Relaxed structures: Zr2VN3

In Zr2VN3, one N atom in 12 (next to 3 V and 3 Zr) was replaced by C or O. All runs used one cell of 24 atoms, in which the atoms and the lattice relaxed.

C substituting for N (next to 3 V and 3 Zr) in Zr2VN3 (P-3m1), 1 in 12, relaxed in PBEsol (VASP) (doubtful):
{"group": "P3m1", "cell": {"a": 6.291, "c": 7.535}, "sites": [["C", "1a", 0, 0, 0.6527], ["N", "1b", "1/3", "2/3", 0.3532], ["N", "1c", "2/3", "1/3", 0.0045], ["N", "3d", 0.1694, 0.3388, 0.0005], ["N", "3d", 0.3337, 0.1668, 0.3508], ["N", "3d", 0.5, 0.0001, 0.6444], ["V", "1c", "2/3", "1/3", 0.5159], ["V", "3d", 0.1528, 0.3055, 0.4957], ["Zr", "1a", 0, 0, 0.175], ["Zr", "1b", "1/3", "2/3", 0.8114], ["Zr", "3d", 0.0002, 0.5001, 0.1825], ["Zr", "3d", 0.334, 0.167, 0.8218]]}
